Relaxed structures: Sc3PdAg3O8

In Sc3PdAg3O8, one Ag atom in 6 (site 2 of 2) was replaced by Cu, Cd or Hg. All runs used one cell of 30 atoms, in which the atoms and the lattice relaxed.

Sc3PdAg3O8 (C2/m), relaxed in r2SCAN:
{"group": "C2/m", "cell": {"a": 10.949, "b": 6.285, "c": 7.522, "beta": 124.51}, "sites": [["Ag", "2a", 0, 0, 0], ["Ag", "4e", 0.25, 0.25, 0], ["O", "4i", 0.0997, 0.5, 0.34], ["O", "4i", 0.0999, 0, 0.3344], ["O", "8j", 0.145, 0.2582, 0.6685], ["Pd", "2d", 0, 0.5, 0.5], ["Sc", "2c", 0, 0, 0.5], ["Sc", "4f", 0.25, 0.25, 0.5]]}

Sc3PdAg3O8 (C2/m), relaxed in PBEsol:
{"group": "C2/m", "cell": {"a": 10.926, "b": 6.259, "c": 7.366, "beta": 123.36}, "sites": [["Ag", "2a", 0, 0, 0], ["Ag", "4e", 0.25, 0.25, 0], ["O", "4i", 0.1025, 0, 0.3341], ["O", "4i", 0.1031, 0.5, 0.3407], ["O", "8j", 0.1421, 0.2583, 0.6691], ["Pd", "2d", 0, 0.5, 0.5], ["Sc", "2c", 0, 0, 0.5], ["Sc", "4f", 0.25, 0.25, 0.5]]}

Sc3PdAg3O8 (C2/m), relaxed in r2SCAN+D3(BJ):
{"group": "C2/m", "cell": {"a": 10.892, "b": 6.259, "c": 7.61, "beta": 126.05}, "sites": [["Ag", "2a", 0, 0, 0], ["Ag", "4e", 0.25, 0.25, 0], ["O", "4i", 0.0946, 0.5, 0.3365], ["O", "4i", 0.0959, 0, 0.333], ["O", "8j", 0.1494, 0.2584, 0.6698], ["Pd", "2d", 0, 0.5, 0.5], ["Sc", "2c", 0, 0, 0.5], ["Sc", "4f", 0.25, 0.25, 0.5]]}

Sc3PdAg3O8 (C2/m), relaxed in LC-ωPBE:
{"group": "C2/m", "cell": {"a": 10.904, "b": 6.273, "c": 7.661, "beta": 126.7}, "sites": [["Ag", "2a", 0, 0, 0], ["Ag", "4e", 0.25, 0.25, 0], ["O", "4i", 0.093, 0.5, 0.3414], ["O", "4i", 0.0946, 0, 0.3333], ["O", "8j", 0.1483, 0.2621, 0.6675], ["Pd", "2d", 0, 0.5, 0.5], ["Sc", "2c", 0, 0, 0.5], ["Sc", "4f", 0.25, 0.25, 0.5]]}

Sc3PdAg3O8 (C2/m), relaxed in HSE06:
{"group": "C2/m", "cell": {"a": 10.965, "b": 6.292, "c": 7.466, "beta": 123.77}, "sites": [["Ag", "2a", 0, 0, 0], ["Ag", "4e", 0.25, 0.25, 0], ["O", "4i", 0.1021, 0.5, 0.3439], ["O", "4i", 0.1022, 0, 0.3357], ["O", "8j", 0.1415, 0.2599, 0.6664], ["Pd", "2d", 0, 0.5, 0.5], ["Sc", "2c", 0, 0, 0.5], ["Sc", "4f", 0.25, 0.25, 0.5]]}

Cu substituting for Ag (site 2 of 2) in Sc3PdAg3O8 (C2/m), 1 in 6, relaxed in r2SCAN:
30
Lattice="-0.0016 -6.2826 -0.0231 5.4876 3.1432 0.0032 2.5498 0.0464 12.2124" pbc="T T T"
Ag 2.743 -1.57 -0.01
Ag 0 0 0
Cu 2.744 1.572 0.002
O 2.562 -4.646 1.825
O 5.228 -3.046 2.024
O 2.541 -1.413 2.011
O 5.218 0.125 2.021
Sc 0.684 -4.604 2.958
Sc 3.425 -3.045 2.997
Pd 3.431 0.119 2.988
Sc 0.688 -1.467 3.069
O 1.633 -3.07 4.03
O 4.301 -1.406 4.039
O 1.668 0.128 3.995
O 4.291 1.623 4.06
Ag 1.274 -3.118 6.095
Ag 4.018 -1.546 6.096
Ag 4.019 1.595 6.108
O 3.745 -4.716 8.132
O 6.368 -3.221 8.197
O 3.735 -1.687 8.153
O 6.403 -0.023 8.162
Sc 7.348 -1.626 9.124
Pd 4.605 -3.212 9.204
Sc 4.61 -0.048 9.196
Sc 7.352 1.511 9.235
O 2.818 -3.218 10.172
O 5.495 -1.68 10.181
O 2.808 -0.047 10.169
O 5.473 1.553 10.367

Cu substituting for Ag (site 2 of 2) in Sc3PdAg3O8 (C2/m), 1 in 6, relaxed in PBEsol:
30
Lattice="-0.0027 -6.2558 -0.028 5.4756 3.1305 0.0758 2.6999 0.0563 12.1644" pbc="T T T"
Ag 2.736 -1.563 0.024
Ag 0 0 0
Cu 2.738 1.565 0.038
O 2.583 -4.637 1.844
O 2.566 -1.417 2.026
O 5.24 -3.046 2.07
O 5.235 0.115 2.078
Sc 0.698 -4.598 2.942
Sc 3.433 -3.046 3.018
Pd 3.439 0.109 3.014
Sc 0.702 -1.474 3.056
O 1.635 -3.071 4.022
O 1.665 0.113 3.985
O 4.293 -1.413 4.068
O 4.286 1.603 4.093
Ag 1.349 -3.1 6.068
Ag 4.086 -1.534 6.106
Ag 4.088 1.593 6.12
O 3.887 -4.672 8.12
O 3.879 -1.656 8.144
O 6.507 -3.182 8.227
O 6.537 0.002 8.19
Pd 4.734 -3.178 9.199
Sc 7.471 -1.595 9.156
Sc 4.74 -0.023 9.194
Sc 7.475 1.529 9.27
O 2.938 -3.184 10.135
O 2.932 -0.023 10.142
O 5.606 -1.652 10.187
O 5.59 1.568 10.368

Cu substituting for Ag (site 2 of 2) in Sc3PdAg3O8 (C2/m), 1 in 6, relaxed in r2SCAN+D3(BJ):
30
Lattice="-0.0016 -6.2563 -0.0244 5.4589 3.1303 -0.0711 2.3693 0.0492 12.107" pbc="T T T"
Ag 2.729 -1.563 -0.048
Ag 0 0 0
Cu 2.729 1.565 -0.036
O 2.535 -4.602 1.778
O 5.19 -3.009 1.941
O 5.18 0.152 1.925
O 2.511 -1.382 1.965
Sc 0.682 -4.559 2.931
Sc 3.409 -3.007 2.937
Pd 3.415 0.144 2.927
Sc 0.687 -1.435 3.054
O 1.639 -3.034 3.998
O 4.296 -1.374 3.968
O 1.678 0.154 3.975
O 4.284 1.639 3.99
Ag 1.184 -3.104 6.041
Ag 3.913 -1.538 6.006
Ag 3.914 1.59 6.018
O 3.542 -4.716 8.021
O 6.148 -3.231 8.037
O 3.531 -1.703 8.044
O 6.188 -0.043 8.014
Sc 7.14 -1.641 8.957
Pd 4.411 -3.221 9.084
Sc 4.417 -0.07 9.074
Sc 7.145 1.482 9.08
O 5.316 -1.695 10.047
O 2.647 -3.229 10.086
O 2.636 -0.068 10.071
O 5.292 1.526 10.233

Cu substituting for Ag (site 2 of 2) in Sc3PdAg3O8 (C2/m), 1 in 6, relaxed in LC-ωPBE:
30
Lattice="-0.0004 -6.2697 -0.0325 5.4639 3.1361 -0.1071 2.2829 0.0646 12.0841" pbc="T T T"
Ag 2.732 -1.567 -0.07
Cu 2.732 1.568 -0.054
Ag 0 0 0
O 2.532 -4.657 1.787
O 5.168 -3.024 1.904
O 5.131 0.132 1.922
O 2.506 -1.377 1.956
Sc 0.664 -4.583 2.93
Sc 3.392 -3.027 2.907
Pd 3.398 0.125 2.906
Sc 0.666 -1.453 3.032
O 4.265 -1.363 3.921
O 1.689 0.134 3.931
O 4.258 1.602 3.943
O 1.626 -3.05 3.979
Ag 1.141 -3.103 6.026
Ag 3.873 -1.534 5.972
Ag 3.873 1.6 5.989
O 3.488 -4.671 8.002
O 6.057 -3.203 8.013
O 3.482 -1.706 8.023
O 6.12 -0.019 7.965
Sc 7.08 -1.616 8.912
Pd 4.348 -3.193 9.038
Sc 4.355 -0.041 9.038
Sc 7.082 1.514 9.014
O 2.615 -3.201 10.022
O 5.24 -1.692 9.988
O 2.578 -0.045 10.041
O 5.214 1.588 10.158

Cu substituting for Ag (site 2 of 2) in Sc3PdAg3O8 (C2/m), 1 in 6, relaxed in HSE06:
30
Lattice="-0.0008 -6.2884 -0.0294 5.4926 3.1453 0.0444 2.637 0.0582 12.2518" pbc="T T T"
Ag 2.746 -1.572 0.008
Ag 0 0 0
Cu 2.746 1.573 0.022
O 2.591 -4.679 1.872
O 2.572 -1.416 2.041
O 5.249 -3.058 2.066
O 5.226 0.109 2.085
Sc 0.695 -4.622 2.97
Sc 3.437 -3.062 3.021
Pd 3.443 0.102 3.021
Sc 0.696 -1.482 3.066
O 1.635 -3.082 4.037
O 1.679 0.11 3.992
O 4.294 -1.408 4.063
O 4.288 1.598 4.084
Ag 1.318 -3.115 6.111
Ag 4.064 -1.542 6.133
Ag 4.065 1.602 6.148
O 3.841 -4.683 8.183
O 3.835 -1.677 8.204
O 6.494 -0.003 8.23
O 6.45 -3.195 8.275
Pd 4.686 -3.187 9.246
Sc 7.432 -1.603 9.201
Sc 4.692 -0.023 9.246
Sc 7.433 1.537 9.297
O 2.902 -3.194 10.182
O 5.556 -1.668 10.226
O 2.88 -0.027 10.2
O 5.537 1.594 10.395

Cd substituting for Ag (site 2 of 2) in Sc3PdAg3O8 (C2/m), 1 in 6, spin-polarized, relaxed in r2SCAN (doubtful: the cells may differ in a second way, such as a distortion that only some of them made, so their differences needn't come from the stated change):
30
Lattice="0.0043 -6.3241 0.0116 5.421 3.1679 -0.623 1.1596 -0.0074 11.7238" pbc="T T T"
Ag 2.713 -1.578 -0.306
Cd 2.71 1.584 -0.312
Ag 0 0 0
O 3.805 -3.092 1.286
O 3.737 0.195 1.27
O 1.186 -4.601 1.507
O 1.161 -1.398 1.632
Sc 4.881 -1.457 2.177
Sc 4.906 1.746 2.326
Sc 2.144 -3.015 2.578
Pd 2.149 0.154 2.574
O 3.164 -4.604 3.518
O 3.219 -1.463 3.487
O 0.498 -6.144 3.742
O 0.443 -3.062 3.766
Ag 3.292 -1.582 5.556
Ag 3.29 1.58 5.55
Ag 0.582 -3.166 5.868
O 6.142 -0.102 7.347
O 6.087 2.98 7.37
O 3.366 -1.701 7.626
O 3.421 1.441 7.594
Pd 4.436 -3.318 8.538
Sc 4.441 -0.148 8.534
Sc 1.679 -4.91 8.787
Sc 1.704 -1.706 8.935
O 5.424 -1.765 9.481
O 5.399 1.438 9.605
O 2.848 -3.358 9.842
O 2.78 -0.072 9.826

Cd substituting for Ag (site 2 of 2) in Sc3PdAg3O8 (C2/m), 1 in 6, spin-polarized, relaxed in PBEsol (doubtful: the cells may differ in a second way, such as a distortion that only some of them made, so their differences needn't come from the stated change):
30
Lattice="-0.0135 -6.2927 -0.0617 5.4386 3.161 -0.227 1.9575 0.1325 11.8924" pbc="T T T"
Ag 2.713 -1.566 -0.144
Cd 2.719 1.581 -0.114
Ag 0 0 0
O 4.422 -2.995 1.582
O 4.356 0.225 1.623
O 1.769 -4.527 1.662
O 1.798 -1.385 1.741
Sc 5.397 -1.397 2.565
Sc 5.443 1.759 2.673
Sc 2.7 -2.979 2.816
Pd 2.696 0.172 2.785
O 0.925 -3.018 3.833
O 3.673 -1.415 3.765
O 0.954 0.177 3.806
O 3.66 1.713 3.802
Ag 3.691 -1.5 5.802
Ag 3.698 1.647 5.833
Ag 0.972 -3.08 5.915
O 3.722 -4.713 7.802
O 6.428 -3.176 7.798
O 3.709 -1.584 7.839
O 6.458 0.019 7.771
Pd 4.686 -3.171 8.818
Sc 4.682 -0.02 8.788
Sc 1.94 -4.758 8.931
Sc 1.985 -1.602 9.039
O 5.585 -1.614 9.863
O 5.614 1.528 9.942
O 3.027 -3.224 9.98
O 2.96 -0.004 10.022

Cd substituting for Ag (site 2 of 2) in Sc3PdAg3O8 (C2/m), 1 in 6, spin-polarized, relaxed in r2SCAN+D3(BJ) (doubtful: the cells may differ in a second way, such as a distortion that only some of them made, so their differences needn't come from the stated change):
30
Lattice="0.009 -6.2981 0.0406 5.3938 3.1536 -0.6563 1.1081 -0.0622 11.6722" pbc="T T T"
Ag 2.701 -1.572 -0.308
Cd 2.697 1.577 -0.328
Ag 0 0 0
O 3.719 0.185 1.243
O 3.787 -3.091 1.276
O 1.174 -4.586 1.507
O 1.148 -1.401 1.621
Sc 4.859 -1.454 2.149
Sc 4.884 1.737 2.295
Sc 2.135 -3.005 2.568
Pd 2.137 0.151 2.552
O 3.154 -4.584 3.514
O 3.21 -1.453 3.466
O 0.507 -6.113 3.766
O 0.448 -3.049 3.764
Ag 3.255 -1.603 5.528
Ag 3.251 1.546 5.508
Ag 0.559 -3.18 5.856
O 6.063 -0.157 7.292
O 6.004 2.907 7.29
O 3.357 1.378 7.543
O 3.301 -1.754 7.59
Pd 4.374 -3.358 8.504
Sc 4.376 -0.202 8.489
Sc 1.627 -4.944 8.762
Sc 1.652 -1.753 8.908
O 5.363 -1.806 9.435
O 5.337 1.379 9.549
O 2.792 -3.392 9.814
O 2.724 -0.116 9.78

Cd substituting for Ag (site 2 of 2) in Sc3PdAg3O8 (C2/m), 1 in 6, spin-polarized, relaxed in LC-ωPBE (doubtful: the cells may differ in a second way, such as a distortion that only some of them made, so their differences needn't come from the stated change):
30
Lattice="0.0086 -6.3029 0.0288 5.4046 3.1553 -0.6325 1.1491 -0.0403 11.6729" pbc="T T T"
Ag 2.707 -1.574 -0.302
Cd 2.702 1.578 -0.316
Ag 0 0 0
O 3.814 -3.092 1.271
O 3.722 0.183 1.269
O 1.217 -4.609 1.514
O 1.186 -1.4 1.631
Sc 4.883 -1.458 2.17
Sc 4.905 1.73 2.291
Pd 2.158 0.144 2.547
Sc 2.161 -3.014 2.573
O 3.169 -4.605 3.5
O 3.218 -1.452 3.462
O 0.544 -6.13 3.708
O 0.46 -3.054 3.754
Ag 3.281 -1.594 5.535
Ag 3.277 1.558 5.52
Ag 0.579 -3.172 5.851
O 6.102 -0.134 7.316
O 6.018 2.942 7.361
O 3.344 -1.736 7.607
O 3.393 1.417 7.569
Pd 4.404 -3.332 8.522
Sc 4.401 -0.174 8.496
Sc 1.658 -4.918 8.778
Sc 1.68 -1.73 8.899
O 5.376 -1.788 9.438
O 5.345 1.421 9.555
O 2.84 -3.371 9.8
O 2.748 -0.096 9.798

Cd substituting for Ag (site 2 of 2) in Sc3PdAg3O8 (C2/m), 1 in 6, spin-polarized, relaxed in HSE06 (doubtful: the cells may differ in a second way, such as a distortion that only some of them made, so their differences needn't come from the stated change):
30
Lattice="0.0029 -6.3271 -0.0095 5.4262 3.1687 -0.5851 1.2211 0.032 11.7341" pbc="T T T"
Ag 2.715 -1.579 -0.297
Cd 2.713 1.584 -0.293
Ag 0 0 0
O 3.83 -3.082 1.298
O 3.747 0.201 1.306
O 1.215 -4.605 1.509
O 1.191 -1.39 1.646
Sc 4.899 -1.455 2.208
Sc 4.921 1.747 2.346
Sc 2.164 -3.016 2.587
Pd 2.164 0.155 2.583
O 3.172 -4.615 3.513
O 3.226 -1.462 3.495
O 0.516 -6.151 3.7
O 0.452 -3.061 3.755
Ag 3.325 -1.563 5.57
Ag 3.324 1.6 5.575
Ag 0.612 -3.148 5.862
O 6.199 -0.066 7.385
O 6.134 3.025 7.439
O 3.424 -1.664 7.645
O 3.478 1.488 7.627
Pd 4.487 -3.282 8.556
Sc 4.486 -0.111 8.552
Sc 1.729 -4.874 8.793
Sc 1.751 -1.672 8.932
O 5.46 -1.737 9.494
O 5.435 1.479 9.631
O 2.903 -3.327 9.834
O 2.821 -0.044 9.841

Hg substituting for Ag (site 2 of 2) in Sc3PdAg3O8 (C2/m), 1 in 6, spin-polarized, relaxed in r2SCAN (doubtful):
30
Lattice="-0.0075 -6.3221 -0.0085 5.4947 3.1677 -0.0238 2.5027 0.0202 12.383" pbc="T T T"
Ag 2.744 -1.577 -0.016
Ag 0 0 0
Hg 2.747 1.584 -0.012
O 2.368 -4.671 1.948
O 5.057 -3.107 2.006
O 2.385 -1.525 2.008
O 5.048 0.057 2.052
Sc 6.024 1.637 3.049
Sc 3.281 -3.09 3.123
Sc 5.994 -1.523 3.055
Pd 3.285 0.045 3.057
O 1.502 0.057 4.021
O 1.463 -3.125 4.095
O 4.195 -1.529 4.13
O 4.178 1.612 4.115
Ag 1.248 -3.151 6.187
Ag 3.995 -1.567 6.175
Ag 3.999 1.594 6.18
O 3.812 -4.746 8.235
O 3.794 -1.605 8.22
O 6.488 -3.191 8.33
O 6.527 -0.009 8.256
Sc 4.709 -0.044 9.228
Sc 1.966 -4.771 9.302
Pd 4.705 -3.18 9.294
Sc 1.996 -1.612 9.296
O 2.942 -3.191 10.298
O 5.605 -1.609 10.343
O 2.932 -0.028 10.345
O 5.621 1.537 10.403

Hg substituting for Ag (site 2 of 2) in Sc3PdAg3O8 (C2/m), 1 in 6, spin-polarized, relaxed in PBEsol:
30
Lattice="-0.0102 -6.2775 0.0063 5.4824 3.1476 0.0841 2.7566 -0.0083 12.406" pbc="T T T"
Ag 2.736 -1.565 0.045
Ag 0 0 0
Hg 2.741 1.574 0.042
O 2.526 -4.702 2.043
O 5.196 -3.124 2.131
O 2.537 -1.567 2.062
O 5.205 0.003 2.175
Pd 3.417 -0.003 3.125
Sc 3.407 -3.112 3.212
Sc 6.117 -1.557 3.209
Sc 6.143 1.58 3.165
O 1.621 0.005 4.048
O 1.576 -3.139 4.142
O 4.291 -1.548 4.226
O 4.286 1.553 4.203
Ag 1.373 -3.143 6.206
Ag 4.114 -1.569 6.248
Ag 4.119 1.57 6.245
O 3.943 -4.692 8.294
O 3.937 -1.59 8.271
O 6.607 -3.143 8.449
O 6.652 0.001 8.355
Sc 2.085 -4.718 9.332
Sc 2.112 -1.581 9.288
Sc 4.822 -0.026 9.285
Pd 4.811 -3.135 9.372
O 3.024 -3.141 10.322
O 5.692 -1.571 10.434
O 3.032 -0.015 10.366
O 5.703 1.564 10.453

Hg substituting for Ag (site 2 of 2) in Sc3PdAg3O8 (C2/m), 1 in 6, spin-polarized, relaxed in r2SCAN+D3(BJ):
30
Lattice="-0.0098 -6.295 -0.0201 5.4637 3.1562 -0.1253 2.2452 0.0443 12.2379" pbc="T T T"
Ag 2.727 -1.569 -0.073
Hg 2.732 1.578 -0.063
Ag 0 0 0
O 2.232 -4.62 1.858
O 4.903 -3.064 1.866
O 2.245 -1.485 1.927
O 4.888 0.094 1.903
Sc 5.857 -1.486 2.889
Sc 5.888 1.661 2.904
Sc 3.158 -3.048 3.024
Pd 3.161 0.076 2.963
O 1.365 -3.088 4.024
O 4.094 -1.493 4.011
O 1.407 0.086 3.972
O 4.075 1.632 4.005
Ag 3.85 -1.547 6.046
Ag 1.118 -3.125 6.109
Ag 3.854 1.6 6.056
O 3.624 -4.727 8.087
O 6.292 -3.18 8.12
O 3.605 -1.601 8.082
O 6.334 -0.007 8.068
Pd 4.538 -3.171 9.129
Sc 4.541 -0.047 9.069
Sc 1.811 -4.756 9.188
Sc 1.842 -1.609 9.203
O 2.811 -3.188 10.19
O 5.454 -1.61 10.165
O 2.796 -0.031 10.227
O 5.467 1.525 10.235

Hg substituting for Ag (site 2 of 2) in Sc3PdAg3O8 (C2/m), 1 in 6, spin-polarized, relaxed in LC-ωPBE:
30
Lattice="-0.0055 -6.3111 -0.0219 5.4798 3.1605 -0.0954 2.319 0.0461 12.2558" pbc="T T T"
Ag 2.737 -1.575 -0.059
Ag 0 0 0
Hg 2.74 1.58 -0.048
O 2.298 -4.647 1.857
O 4.969 -3.082 1.899
O 2.311 -1.48 1.956
O 4.93 0.081 1.972
Sc 5.916 -1.5 2.926
Sc 5.944 1.656 2.944
Sc 3.208 -3.063 3.03
Pd 3.212 0.067 2.982
O 1.468 0.083 3.945
O 1.409 -3.103 4.029
O 4.124 -1.496 4.02
O 4.1 1.617 4.013
Ag 1.157 -3.133 6.117
Ag 3.897 -1.552 6.069
Ag 3.899 1.603 6.08
O 3.694 -4.722 8.126
O 3.67 -1.608 8.119
O 6.385 -0.001 8.109
O 6.325 -3.187 8.193
Sc 4.585 -0.041 9.109
Sc 1.849 -4.76 9.194
Pd 4.581 -3.171 9.157
Sc 1.877 -1.605 9.212
O 2.863 -3.186 10.167
O 5.482 -1.625 10.182
O 2.824 -0.022 10.239
O 5.495 1.543 10.282

Hg substituting for Ag (site 2 of 2) in Sc3PdAg3O8 (C2/m), 1 in 6, spin-polarized, relaxed in HSE06:
30
Lattice="-0.0037 -6.3334 -0.0008 5.505 3.1698 0.0615 2.7096 0.0032 12.4504" pbc="T T T"
Ag 2.751 -1.582 0.03
Ag 0 0 0
Hg 2.752 1.585 0.031
O 2.472 -4.701 2
O 5.166 -3.131 2.112
O 2.491 -1.537 2.07
O 5.145 0.034 2.176
Pd 3.368 0.027 3.12
Sc 3.364 -3.113 3.181
Sc 6.082 -1.543 3.173
Sc 6.11 1.621 3.158
O 1.575 0.044 4.031
O 1.531 -3.144 4.128
O 4.252 -1.544 4.2
O 4.232 1.592 4.178
Ag 1.353 -3.165 6.225
Ag 4.105 -1.58 6.256
Ag 4.107 1.587 6.256
O 3.979 -4.753 8.334
O 3.959 -1.616 8.311
O 6.68 -0.016 8.383
O 6.636 -3.204 8.481
Sc 2.129 -1.617 9.338
Sc 4.847 -0.048 9.33
Sc 2.101 -4.781 9.353
Pd 4.843 -3.187 9.391
O 3.066 -3.195 10.335
O 5.72 -1.624 10.441
O 3.045 -0.029 10.399
O 5.739 1.541 10.511
